Relaxed structures: Ca6Au5Cu

One point defect at a time was put into Ca6Au5Cu: Ca-on-Au antisite (site 1 of 3); Au vacancy (site 3 of 3); Cu interstitial. The perfect cell has 36 atoms. Its lattice was held, and the atoms relaxed.

Ca6Au5Cu (Cmmm), relaxed in r2SCAN:
{"group": "Cmmm", "cell": {"a": 5.077, "b": 15.23, "c": 7.216}, "sites": [["Au", "2c", 0, 0.5, 0.5], ["Au", "4i", 0, 0.1618, 0], ["Au", "4j", 0, 0.1682, 0.5], ["Ca", "4k", 0, 0, 0.2508], ["Ca", "8n", 0, 0.3334, 0.2489], ["Cu", "2b", 0, 0.5, 0]]}

Ca6Au5Cu (Cmmm), relaxed in PBEsol:
{"group": "Cmmm", "cell": {"a": 5.027, "b": 15.075, "c": 7.14}, "sites": [["Au", "2c", 0, 0.5, 0.5], ["Au", "4i", 0, 0.1627, 0], ["Au", "4j", 0, 0.1679, 0.5], ["Ca", "4k", 0, 0, 0.2506], ["Ca", "8n", 0, 0.3334, 0.2491], ["Cu", "2b", 0, 0.5, 0]]}

A neutral Ca-on-Au antisite (site 1 of 3) in Ca6Au5Cu (Cmmm), 36-atom cell, relaxed in r2SCAN:
{"group": "C2/m", "cell": {"a": 15.23, "b": 15.23, "c": 8.823, "beta": 125.13}, "sites": [["Au", "4g", 0, 0.3334, 0], ["Au", "4h", 0, 0.1653, 0.5], ["Au", "4i", 0.161, 0, 0.4983], ["Au", "8j", 0.1538, 0.3436, 0.498], ["Au", "8j", 0.1653, 0.1597, 0.0011], ["Ca", "2d", 0, 0.5, 0.5], ["Ca", "4i", 0.0843, 0, 0.7495], ["Ca", "4i", 0.0926, 0.5, 0.2327], ["Ca", "4i", 0.2331, 0, 0.24], ["Ca", "8j", 0.0835, 0.1674, 0.2507], ["Ca", "8j", 0.0904, 0.3222, 0.7705], ["Ca", "8j", 0.2484, 0.1687, 0.7436], ["Cu", "2a", 0, 0, 0], ["Cu", "4i", 0.1584, 0.5, 0.9604]]}

A neutral Ca-on-Au antisite (site 1 of 3) in Ca6Au5Cu (Cmmm), 36-atom cell, relaxed in PBEsol:
{"group": "C2/m", "cell": {"a": 15.08, "b": 15.075, "c": 8.732, "beta": 125.14}, "sites": [["Au", "4g", 0, 0.3329, 0], ["Au", "4h", 0, 0.1649, 0.5], ["Au", "4i", 0.1609, 0, 0.4981], ["Au", "8j", 0.155, 0.3426, 0.498], ["Au", "8j", 0.1655, 0.1601, 0.0019], ["Ca", "2d", 0, 0.5, 0.5], ["Ca", "4i", 0.0845, 0, 0.7504], ["Ca", "4i", 0.0922, 0.5, 0.2328], ["Ca", "4i", 0.2339, 0, 0.2409], ["Ca", "8j", 0.0839, 0.1674, 0.2515], ["Ca", "8j", 0.0899, 0.3224, 0.7691], ["Ca", "8j", 0.2487, 0.1683, 0.7448], ["Cu", "2a", 0, 0, 0], ["Cu", "4i", 0.1595, 0.5, 0.9629]]}

A neutral Au vacancy (site 3 of 3) in Ca6Au5Cu (Cmmm), 36-atom cell, relaxed in r2SCAN:
35
Lattice="-5.0767 0 7.2161 7.6151 -7.6151 0 7.6151 7.6151 0" pbc="T T T"
Au 5.077 -2.477 0
Cu 7.628 -0.008 0.003
Cu 12.692 0.018 0
Au 5.077 2.474 0
Au 10.154 2.472 0.034
Au 7.625 5.148 0.002
Ca 5.1 -5.077 1.785
Ca 2.539 -2.524 1.785
Ca 7.618 -2.54 1.792
Ca 0.005 0.004 1.805
Ca 5.07 0 1.801
Ca 10.152 -0.017 1.796
Ca 2.539 2.536 1.798
Ca 7.589 2.536 1.779
Ca 5.071 5.08 1.789
Au 5.061 -7.6 3.609
Au 7.619 -5.054 3.612
Au 5.06 -2.573 3.609
Au 2.538 -0.009 3.608
Au 7.631 0.015 3.607
Au 5.073 2.561 3.604
Au 7.632 5.042 3.607
Au 2.538 5.06 3.608
Ca 5.103 -5.079 5.437
Ca 2.538 -2.524 5.432
Ca 7.62 -2.535 5.427
Ca 0.007 0 5.415
Ca 5.072 0.004 5.411
Ca 10.155 -0.017 5.42
Ca 2.538 2.536 5.418
Ca 7.591 2.538 5.431
Ca 5.073 5.075 5.424
Au 2.538 -5.143 7.182
Au 5.067 -2.467 7.214
Cu -2.551 -0.008 7.213

A neutral Au vacancy (site 3 of 3) in Ca6Au5Cu (Cmmm), 36-atom cell, relaxed in PBEsol:
35
Lattice="-5.0266 0 7.1404 7.5399 -7.5376 0 7.5399 7.5376 0" pbc="T T T"
Au 5.027 -2.469 0
Cu 7.557 -0.009 0.002
Cu 12.567 0.026 0
Au 5.027 2.46 0
Au 10.059 2.456 0.017
Au 7.553 5.085 0.002
Ca 5.043 -5.026 1.774
Ca 2.514 -2.502 1.771
Ca 7.542 -2.514 1.774
Ca 0.003 0.004 1.786
Ca 5.02 -0.001 1.779
Ca 10.053 -0.012 1.779
Ca 2.513 2.509 1.781
Ca 7.521 2.51 1.763
Ca 5.021 5.029 1.77
Au 5.02 -7.534 3.574
Au 7.54 -5.006 3.578
Au 5.023 -2.531 3.574
Au 2.513 -0.011 3.57
Au 7.546 0.003 3.567
Au 5.027 2.531 3.562
Au 2.513 5.016 3.57
Au 7.544 5.007 3.567
Ca 5.046 -5.028 5.377
Ca 2.512 -2.502 5.369
Ca 7.546 -2.508 5.371
Ca 0.006 -0.001 5.361
Ca 5.023 0.004 5.355
Ca 10.054 -0.012 5.362
Ca 2.514 2.509 5.359
Ca 7.523 2.512 5.366
Ca 5.024 5.023 5.366
Au 2.508 -5.081 7.124
Au 5.014 -2.452 7.138
Cu -2.53 -0.009 7.138

A neutral Cu interstitial in Ca6Au5Cu (Cmmm), 36-atom cell, relaxed in r2SCAN:
{"group": "C2/m", "cell": {"a": 15.23, "b": 15.23, "c": 8.823, "beta": 125.13}, "sites": [["Au", "2a", 0, 0, 0], ["Au", "4g", 0, 0.3299, 0], ["Au", "4h", 0, 0.1633, 0.5], ["Au", "4i", 0.1736, 0.5, 0.0239], ["Au", "8j", 0.1505, 0.3349, 0.4973], ["Au", "8j", 0.1636, 0.1548, 0.003], ["Ca", "4i", 0.0707, 0.5, 0.248], ["Ca", "4i", 0.0811, 0, 0.7416], ["Ca", "4i", 0.2363, 0.5, 0.7416], ["Ca", "8j", 0.0884, 0.1625, 0.2535], ["Ca", "8j", 0.0975, 0.3159, 0.7876], ["Ca", "8j", 0.2482, 0.3345, 0.265], ["Cu", "4h", 0, 0.4264, 0.5], ["Cu", "4i", 0.1741, 0, 0.5068]]}

A neutral Cu interstitial in Ca6Au5Cu (Cmmm), 36-atom cell, relaxed in PBEsol:
{"group": "C2/m", "cell": {"a": 15.08, "b": 15.075, "c": 8.732, "beta": 125.14}, "sites": [["Au", "2a", 0, 0, 0], ["Au", "4g", 0, 0.3302, 0], ["Au", "4h", 0, 0.1665, 0.5], ["Au", "4i", 0.175, 0.5, 0.0245], ["Au", "8j", 0.15, 0.3334, 0.4958], ["Au", "8j", 0.1621, 0.1533, 0.0013], ["Ca", "4i", 0.0704, 0.5, 0.2476], ["Ca", "4i", 0.0795, 0, 0.7388], ["Ca", "4i", 0.2359, 0.5, 0.7396], ["Ca", "8j", 0.0885, 0.1626, 0.2541], ["Ca", "8j", 0.099, 0.3165, 0.7903], ["Ca", "8j", 0.2485, 0.3342, 0.2644], ["Cu", "4h", 0, 0.4257, 0.5], ["Cu", "4i", 0.1759, 0, 0.5099]]}
